Relaxed structures: PtSSe

In PtSSe, one Pt atom in 8 was replaced by V or Rh. All runs used one cell of 24 atoms, in which the atoms and the lattice relaxed.

PtSSe (R-3m), relaxed in r2SCAN+D3(BJ):
{"group": "R-3m", "cell": {"a": 3.623, "c": 32.059}, "sites": [["Pt", "6c", 0, 0, 0.076], ["S", "6c", 0, 0, 0.372], ["Se", "6c", 0, 0, 0.2154]]}

PtSSe (R-3m), relaxed in rVV10:
{"group": "R-3m", "cell": {"a": 3.699, "c": 32.024}, "sites": [["Pt", "6c", 0, 0, 0.0761], ["S", "6c", 0, 0, 0.3713], ["Se", "6c", 0, 0, 0.2144]]}

V substituting for Pt in PtSSe (R-3m), 1 in 8, spin-polarized, relaxed in r2SCAN+D3(BJ):
{"group": "R3m", "cell": {"a": 7.21, "c": 32.112}, "sites": [["Pt", "3a", 0, 0, 0.5754], ["Pt", "9b", 0.1669, 0.3337, 0.9093], ["Pt", "9b", 0.1672, 0.3343, 0.7573], ["S", "3a", 0, 0, 0.1277], ["S", "3a", 0, 0, 0.872], ["S", "9b", 0.0013, 0.5007, 0.8716], ["S", "9b", 0.1673, 0.3346, 0.4623], ["Se", "3a", 0, 0, 0.2851], ["Se", "3a", 0, 0, 0.7154], ["Se", "9b", 0.001, 0.5005, 0.7139], ["Se", "9b", 0.0014, 0.5007, 0.2847], ["V", "3a", 0, 0, 0.4272]]}

V substituting for Pt in PtSSe (R-3m), 1 in 8, spin-polarized, relaxed in rVV10:
{"group": "R3m", "cell": {"a": 7.351, "c": 32.393}, "sites": [["Pt", "3a", 0, 0, 0.424], ["Pt", "9b", 0.0003, 0.5002, 0.4234], ["Pt", "9b", 0.0015, 0.5007, 0.5769], ["S", "3a", 0, 0, 0.128], ["S", "3a", 0, 0, 0.8725], ["S", "9b", 0.1675, 0.3349, 0.4616], ["S", "9b", 0.1676, 0.3352, 0.2048], ["Se", "3a", 0, 0, 0.286], ["Se", "3a", 0, 0, 0.7138], ["Se", "9b", 0.0027, 0.5013, 0.287], ["Se", "9b", 0.1674, 0.3348, 0.0475], ["V", "3a", 0, 0, 0.5722]]}

Rh substituting for Pt in PtSSe (R-3m), 1 in 8, relaxed in r2SCAN+D3(BJ):
{"group": "R3m", "cell": {"a": 7.235, "c": 31.423}, "sites": [["Pt", "3a", 0, 0, 0.4254], ["Pt", "9b", 0, 0.5, 0.4253], ["Pt", "9b", 0.0002, 0.5001, 0.5745], ["Rh", "3a", 0, 0, 0.5742], ["S", "3a", 0, 0, 0.1301], ["S", "3a", 0, 0, 0.8705], ["S", "9b", 0.0001, 0.5, 0.13], ["S", "9b", 0.1684, 0.3369, 0.2038], ["Se", "3a", 0, 0, 0.2838], ["Se", "3a", 0, 0, 0.7155], ["Se", "9b", 0.0025, 0.5013, 0.2842], ["Se", "9b", 0.1668, 0.3335, 0.049]]}

Rh substituting for Pt in PtSSe (R-3m), 1 in 8, relaxed in rVV10:
{"group": "R3m", "cell": {"a": 7.384, "c": 31.669}, "sites": [["Pt", "3a", 0, 0, 0.4246], ["Pt", "9b", 0.0002, 0.5001, 0.5753], ["Pt", "9b", 0.1667, 0.3334, 0.7579], ["Rh", "3a", 0, 0, 0.575], ["S", "3a", 0, 0, 0.1298], ["S", "3a", 0, 0, 0.8708], ["S", "9b", 0.0001, 0.5, 0.1297], ["S", "9b", 0.1687, 0.3373, 0.2041], ["Se", "3a", 0, 0, 0.2851], ["Se", "3a", 0, 0, 0.7142], ["Se", "9b", 0.0031, 0.5015, 0.2854], ["Se", "9b", 0.1668, 0.3335, 0.0477]]}
